Relaxed structures: ScMo3Fe8

In ScMo3Fe8, one Mo atom in 9 (next to 12 Fe and 4 Mo) was replaced by Ti, V or Cr. All runs used one cell of 36 atoms, in which the atoms and the lattice relaxed.

ScMo3Fe8 (P3m1), spin-polarized, relaxed in r2SCAN (doubtful):
{"group": "P3m1", "cell": {"a": 4.843, "c": 7.885}, "sites": [["Fe", "1b", "1/3", "2/3", 0.0667], ["Fe", "1b", "1/3", "2/3", 0.5665], ["Fe", "3d", 0.1643, 0.3285, 0.3172], ["Fe", "3d", 0.5022, 0.0045, 0.8139], ["Mo", "1a", 0, 0, 0.6122], ["Mo", "1c", "2/3", "1/3", 0.1379], ["Mo", "1c", "2/3", "1/3", 0.5052], ["Sc", "1a", 0, 0, 0.0022]]}

ScMo3Fe8 (P3m1), spin-polarized, relaxed in PBEsol (doubtful):
{"group": "P3m1", "cell": {"a": 4.655, "c": 7.678}, "sites": [["Fe", "1b", "1/3", "2/3", 0.0625], ["Fe", "1b", "1/3", "2/3", 0.5639], ["Fe", "3d", 0.1633, 0.3265, 0.3172], ["Fe", "3d", 0.5055, 0.011, 0.8118], ["Mo", "1a", 0, 0, 0.6252], ["Mo", "1c", "2/3", "1/3", 0.1456], ["Mo", "1c", "2/3", "1/3", 0.4978], ["Sc", "1a", 0, 0, 0.0021]]}

Ti substituting for Mo (next to 12 Fe and 4 Mo) in ScMo3Fe8 (P3m1), 1 in 9, spin-polarized, relaxed in r2SCAN (doubtful):
{"group": "P31m", "cell": {"a": 8.395, "c": 7.89}, "sites": [["Fe", "3c", 0, 0.498, 0.3174], ["Fe", "3c", 0, 0.6663, 0.0666], ["Fe", "3c", 0, 0.6686, 0.5671], ["Fe", "3c", 0, 0.8358, 0.8143], ["Fe", "6d", 0.1639, 0.3329, 0.3175], ["Fe", "6d", 0.169, 0.6668, 0.8139], ["Mo", "1a", 0, 0, 0.1295], ["Mo", "2b", "1/3", "2/3", 0.1385], ["Mo", "2b", "1/3", "2/3", 0.5047], ["Mo", "3c", 0, 0.3385, 0.6134], ["Sc", "3c", 0, 0.334, 0.0023], ["Ti", "1a", 0, 0, 0.5049]]}

Ti substituting for Mo (next to 12 Fe and 4 Mo) in ScMo3Fe8 (P3m1), 1 in 9, spin-polarized, relaxed in PBEsol (doubtful):
{"group": "P31m", "cell": {"a": 8.063, "c": 7.679}, "sites": [["Fe", "3c", 0, 0.4967, 0.3177], ["Fe", "3c", 0, 0.6658, 0.5634], ["Fe", "3c", 0, 0.6683, 0.062], ["Fe", "3c", 0, 0.8391, 0.8116], ["Fe", "6d", 0.1633, 0.3335, 0.3167], ["Fe", "6d", 0.1722, 0.6672, 0.8114], ["Mo", "1a", 0, 0, 0.1427], ["Mo", "2b", "1/3", "2/3", 0.1465], ["Mo", "2b", "1/3", "2/3", 0.4985], ["Mo", "3c", 0, 0.3372, 0.6265], ["Sc", "3c", 0, 0.3349, 0.0022], ["Ti", "1a", 0, 0, 0.5009]]}

V substituting for Mo (next to 12 Fe and 4 Mo) in ScMo3Fe8 (P3m1), 1 in 9, spin-polarized, relaxed in r2SCAN (doubtful):
{"group": "P31m", "cell": {"a": 8.376, "c": 7.879}, "sites": [["Fe", "3c", 0, 0.4977, 0.317], ["Fe", "3c", 0, 0.6668, 0.0661], ["Fe", "3c", 0, 0.6678, 0.5664], ["Fe", "3c", 0, 0.8359, 0.8132], ["Fe", "6d", 0.164, 0.3325, 0.3178], ["Fe", "6d", 0.1687, 0.6662, 0.8136], ["Mo", "1a", 0, 0, 0.1421], ["Mo", "2b", "1/3", "2/3", 0.1387], ["Mo", "2b", "1/3", "2/3", 0.5055], ["Mo", "3c", 0, 0.3311, 0.6116], ["Sc", "3c", 0, 0.3334, 0.0023], ["V", "1a", 0, 0, 0.5043]]}

V substituting for Mo (next to 12 Fe and 4 Mo) in ScMo3Fe8 (P3m1), 1 in 9, spin-polarized, relaxed in PBEsol (doubtful):
{"group": "P31m", "cell": {"a": 8.052, "c": 7.663}, "sites": [["Fe", "3c", 0, 0.1603, 0.1902], ["Fe", "3c", 0, 0.3313, 0.4364], ["Fe", "3c", 0, 0.3327, 0.9379], ["Fe", "3c", 0, 0.5032, 0.6828], ["Fe", "6d", 0.1626, 0.8304, 0.6819], ["Fe", "6d", 0.1721, 0.5056, 0.1884], ["Mo", "1a", 0, 0, 0.8509], ["Mo", "2b", "1/3", "2/3", 0.5017], ["Mo", "2b", "1/3", "2/3", 0.854], ["Mo", "3c", 0, 0.6674, 0.3751], ["Sc", "3c", 0, 0.667, 0.9978], ["V", "1a", 0, 0, 0.5026]]}
